Relaxed structures: TaN

In TaN, one Ta atom in 18 was replaced by Al, Zn or Ga. All runs used one cell of 36 atoms, in which the atoms and the lattice relaxed.

Al substituting for Ta in TaN (P-6m2), 1 in 18, relaxed in r2SCAN:
{"group": "R3m", "cell": {"a": 8.796, "c": 17.253}, "sites": [["Al", "3a", 0, 0, 0.0003], ["N", "9b", 0.2209, 0.1105, 0.0842], ["N", "9b", 0.2214, 0.1107, 0.9157], ["N", "9b", 0.2219, 0.4439, 0.4165], ["N", "9b", 0.222, 0.444, 0.2505], ["N", "9b", 0.2221, 0.4442, 0.0831], ["N", "9b", 0.2221, 0.4442, 0.9166], ["Ta", "3a", 0, 0, 0.1656], ["Ta", "3a", 0, 0, 0.3331], ["Ta", "3a", 0, 0, 0.5001], ["Ta", "3a", 0, 0, 0.6669], ["Ta", "3a", 0, 0, 0.8343], ["Ta", "18c", 0.0006, 0.3339, 0.5], ["Ta", "18c", 0.002, 0.3351, 0.6667]]}

Al substituting for Ta in TaN (P-6m2), 1 in 18, relaxed in PBEsol:
{"group": "R3m", "cell": {"a": 8.759, "c": 17.175}, "sites": [["Al", "3a", 0, 0, 0.0002], ["N", "9b", 0.2215, 0.1107, 0.0845], ["N", "9b", 0.2219, 0.4438, 0.4165], ["N", "9b", 0.222, 0.444, 0.2504], ["N", "9b", 0.222, 0.111, 0.9154], ["N", "9b", 0.2221, 0.4441, 0.9167], ["N", "9b", 0.2221, 0.4442, 0.0831], ["Ta", "3a", 0, 0, 0.1657], ["Ta", "3a", 0, 0, 0.3331], ["Ta", "3a", 0, 0, 0.5001], ["Ta", "3a", 0, 0, 0.6669], ["Ta", "3a", 0, 0, 0.8342], ["Ta", "18c", 0.0007, 0.3338, 0.5], ["Ta", "18c", 0.0021, 0.3351, 0.6667]]}

Al substituting for Ta in TaN (P-6m2), 1 in 18, relaxed in HSE06:
{"group": "R3m", "cell": {"a": 8.772, "c": 17.201}, "sites": [["Al", "3a", 0, 0, 0.0002], ["N", "9b", 0.2212, 0.1106, 0.0848], ["N", "9b", 0.2215, 0.1108, 0.9151], ["N", "9b", 0.2217, 0.4434, 0.4164], ["N", "9b", 0.2218, 0.4436, 0.2506], ["N", "9b", 0.2221, 0.4442, 0.9166], ["N", "9b", 0.2221, 0.4442, 0.0831], ["Ta", "3a", 0, 0, 0.1658], ["Ta", "3a", 0, 0, 0.3332], ["Ta", "3a", 0, 0, 0.5001], ["Ta", "3a", 0, 0, 0.6669], ["Ta", "3a", 0, 0, 0.8341], ["Ta", "18c", 0.0007, 0.3339, 0.5], ["Ta", "18c", 0.0026, 0.3353, 0.6667]]}

Zn substituting for Ta in TaN (P-6m2), 1 in 18, relaxed in r2SCAN:
{"group": "R3m", "cell": {"a": 8.823, "c": 17.222}, "sites": [["N", "9b", 0.217, 0.434, 0.5808], ["N", "9b", 0.2172, 0.4345, 0.7524], ["N", "9b", 0.2219, 0.111, 0.2497], ["N", "9b", 0.222, 0.4439, 0.0826], ["N", "9b", 0.222, 0.4441, 0.2508], ["N", "9b", 0.2221, 0.111, 0.7502], ["Ta", "3a", 0, 0, 0.1632], ["Ta", "3a", 0, 0, 0.3325], ["Ta", "3a", 0, 0, 0.5001], ["Ta", "3a", 0, 0, 0.6674], ["Ta", "3a", 0, 0, 0.8367], ["Ta", "18c", 0, 0.3342, "1/6"], ["Ta", "18c", 0.0018, 0.334, 0.6667], ["Zn", "3a", 0, 0, 0.0001]]}

Zn substituting for Ta in TaN (P-6m2), 1 in 18, relaxed in PBEsol:
{"group": "R3m", "cell": {"a": 8.786, "c": 17.141}, "sites": [["N", "9b", 0.2166, 0.4332, 0.5806], ["N", "9b", 0.2168, 0.4337, 0.7526], ["N", "9b", 0.2218, 0.1109, 0.2497], ["N", "9b", 0.222, 0.111, 0.7503], ["N", "9b", 0.222, 0.444, 0.0826], ["N", "9b", 0.2221, 0.4441, 0.2508], ["Ta", "3a", 0, 0, 0.163], ["Ta", "3a", 0, 0, 0.3325], ["Ta", "3a", 0, 0, 0.5001], ["Ta", "3a", 0, 0, 0.6675], ["Ta", "3a", 0, 0, 0.8368], ["Ta", "18c", 0.0002, 0.3343, 0.1667], ["Ta", "18c", 0.002, 0.3342, 0.6667], ["Zn", "3a", 0, 0, 0.0001]]}

Zn substituting for Ta in TaN (P-6m2), 1 in 18, relaxed in HSE06:
{"group": "R3m", "cell": {"a": 8.801, "c": 17.161}, "sites": [["N", "9b", 0.2166, 0.4332, 0.581], ["N", "9b", 0.2169, 0.4337, 0.7522], ["N", "9b", 0.2218, 0.1109, 0.2497], ["N", "9b", 0.2218, 0.1109, 0.7503], ["N", "9b", 0.222, 0.444, 0.0826], ["N", "9b", 0.2221, 0.4443, 0.2508], ["Ta", "3a", 0, 0, 0.163], ["Ta", "3a", 0, 0, 0.3325], ["Ta", "3a", 0, 0, 0.5001], ["Ta", "3a", 0, 0, 0.6675], ["Ta", "3a", 0, 0, 0.8369], ["Ta", "18c", 0, 0.3341, 0.1667], ["Ta", "18c", 0.0015, 0.3338, 0.6667], ["Zn", "3a", 0, 0, 0.0001]]}

Ga substituting for Ta in TaN (P-6m2), 1 in 18, relaxed in r2SCAN:
{"group": "R3m", "cell": {"a": 8.805, "c": 17.323}, "sites": [["Ga", "3a", 0, 0, 0.0004], ["N", "9b", 0.2186, 0.4371, 0.5786], ["N", "9b", 0.2188, 0.4376, 0.7546], ["N", "9b", 0.2217, 0.4433, 0.4161], ["N", "9b", 0.2219, 0.4438, 0.9169], ["N", "9b", 0.2219, 0.4438, 0.2509], ["N", "9b", 0.2221, 0.4441, 0.0828], ["Ta", "3a", 0, 0, 0.1662], ["Ta", "3a", 0, 0, 0.3331], ["Ta", "3a", 0, 0, 0.5], ["Ta", "3a", 0, 0, 0.6669], ["Ta", "3a", 0, 0, 0.8338], ["Ta", "18c", 0, 0.3342, 0.1667], ["Ta", "18c", 0.0034, 0.3357, 0.6667]]}

Ga substituting for Ta in TaN (P-6m2), 1 in 18, relaxed in PBEsol:
{"group": "R3m", "cell": {"a": 8.77, "c": 17.239}, "sites": [["Ga", "3a", 0, 0, 0.0003], ["N", "9b", 0.2182, 0.4364, 0.5787], ["N", "9b", 0.2184, 0.4368, 0.7546], ["N", "9b", 0.2217, 0.4435, 0.4162], ["N", "9b", 0.222, 0.4439, 0.2508], ["N", "9b", 0.222, 0.444, 0.9169], ["N", "9b", 0.2221, 0.4442, 0.0828], ["Ta", "3a", 0, 0, 0.166], ["Ta", "3a", 0, 0, 0.3331], ["Ta", "3a", 0, 0, 0.5], ["Ta", "3a", 0, 0, 0.667], ["Ta", "3a", 0, 0, 0.8339], ["Ta", "18c", 0.0001, 0.3343, 0.1667], ["Ta", "18c", 0.0032, 0.3357, 0.6667]]}

Ga substituting for Ta in TaN (P-6m2), 1 in 18, relaxed in r2SCAN+SOC:
{"group": "R3m", "cell": {"a": 8.802, "c": 17.316}, "sites": [["Ga", "3a", 0, 0, 0.0004], ["N", "9b", 0.2186, 0.4372, 0.5787], ["N", "9b", 0.2189, 0.4377, 0.7545], ["N", "9b", 0.2217, 0.4434, 0.4161], ["N", "9b", 0.2219, 0.4438, 0.917], ["N", "9b", 0.2219, 0.4439, 0.2508], ["N", "9b", 0.2221, 0.4441, 0.0828], ["Ta", "3a", 0, 0, 0.1662], ["Ta", "3a", 0, 0, 0.3331], ["Ta", "3a", 0, 0, 0.5], ["Ta", "3a", 0, 0, 0.6669], ["Ta", "3a", 0, 0, 0.8338], ["Ta", "18c", 0, 0.3341, 0.1667], ["Ta", "18c", 0.0032, 0.3356, 0.6667]]}

Ga substituting for Ta in TaN (P-6m2), 1 in 18, relaxed in HSE06:
{"group": "R3m", "cell": {"a": 8.781, "c": 17.263}, "sites": [["Ga", "3a", 0, 0, 0.0003], ["N", "9b", 0.2189, 0.4379, 0.5786], ["N", "9b", 0.2191, 0.4382, 0.7546], ["N", "9b", 0.2215, 0.443, 0.416], ["N", "9b", 0.2217, 0.4435, 0.2509], ["N", "9b", 0.2219, 0.4439, 0.9169], ["N", "9b", 0.2222, 0.4443, 0.0828], ["Ta", "3a", 0, 0, 0.1663], ["Ta", "3a", 0, 0, 0.3332], ["Ta", "3a", 0, 0, 0.5], ["Ta", "3a", 0, 0, 0.6669], ["Ta", "3a", 0, 0, 0.8336], ["Ta", "18c", 0.0008, 0.3334, 0.5], ["Ta", "18c", 0.0037, 0.3359, 0.6667]]}
